Relaxed structures: SrTiO3

One point defect at a time was put into SrTiO3: O vacancy (6-fold site); Ti vacancy; Sr vacancy. The perfect cell has 40 atoms. Its lattice was held, and the atoms relaxed.

SrTiO3 (I4/mcm), relaxed in PBE (CP2K):
{"group": "I4/mcm", "cell": {"a": 5.581, "c": 7.902}, "sites": [["O", "4a", 0, 0, 0.25], ["O", "8h", 0.2368, 0.2632, 0], ["Sr", "4b", 0, 0.5, 0.25], ["Ti", "4c", 0, 0, 0]]}

A neutral O vacancy (6-fold site) in SrTiO3 (I4/mcm), 40-atom cell, relaxed in PBEsol (VASP):
{"group": "I422", "cell": {"a": 7.772, "c": 15.631}, "sites": [["O", "2a", 0, 0, 0], ["O", "4c", 0, 0.5, 0], ["O", "4d", 0, 0.5, 0.25], ["O", "4e", 0, 0, 0.2514], ["O", "16k", 0.0109, 0.2499, 0.8737], ["O", "16k", 0.0114, 0.2443, 0.3837], ["Sr", "8g", 0.2416, 0.2416, 0], ["Sr", "8j", 0.249, 0.251, 0.25], ["Ti", "4e", 0, 0, 0.1234], ["Ti", "4e", 0, 0, 0.3659], ["Ti", "8f", 0, 0.5, 0.1232]]}

A neutral Ti vacancy in SrTiO3 (I4/mcm), 40-atom cell, spin-polarized, relaxed in PBEsol (VASP):
{"group": "I4/m", "cell": {"a": 7.772, "c": 15.631}, "sites": [["O", "4e", 0, 0, 0.1345], ["O", "4e", 0, 0, 0.378], ["O", "8g", 0, 0.5, 0.1257], ["O", "8h", 0.0047, 0.26, 0], ["O", "8h", 0.0053, 0.2497, 0.5], ["O", "16i", 0.0203, 0.7486, 0.2532], ["Sr", "16i", 0.2385, 0.7611, 0.1207], ["Ti", "2b", 0, 0, 0.5], ["Ti", "4c", 0, 0.5, 0], ["Ti", "4d", 0, 0.5, 0.25], ["Ti", "4e", 0, 0, 0.2521]]}

A neutral Sr vacancy in SrTiO3 (I4/mcm), 40-atom cell, relaxed in PBEsol (VASP):
{"group": "I4/mmm", "cell": {"a": 7.772, "c": 15.631}, "sites": [["O", "8f", 0.25, 0.25, 0.25], ["O", "8h", 0.2422, 0.2422, 0.5], ["O", "16n", 0, 0.2483, 0.3739], ["O", "16n", 0, 0.2577, 0.1282], ["Sr", "2b", 0, 0, 0.5], ["Sr", "4c", 0, 0.5, 0], ["Sr", "4d", 0, 0.5, 0.25], ["Sr", "4e", 0, 0, 0.2506], ["Ti", "16m", 0.2469, 0.2469, 0.1234]]}

A neutral Sr vacancy in SrTiO3 (I4/mcm), 40-atom cell, relaxed in PBE (CP2K):
{"group": "I4/mmm", "cell": {"a": 7.893, "c": 15.803}, "sites": [["O", "8f", 0.25, 0.25, 0.25], ["O", "8h", 0.2427, 0.2427, 0.5], ["O", "16n", 0, 0.2489, 0.3743], ["O", "16n", 0, 0.2574, 0.1282], ["Sr", "2b", 0, 0, 0.5], ["Sr", "4c", 0, 0.5, 0], ["Sr", "4d", 0, 0.5, 0.25], ["Sr", "4e", 0, 0, 0.251], ["Ti", "16m", 0.2463, 0.2463, 0.1232]]}
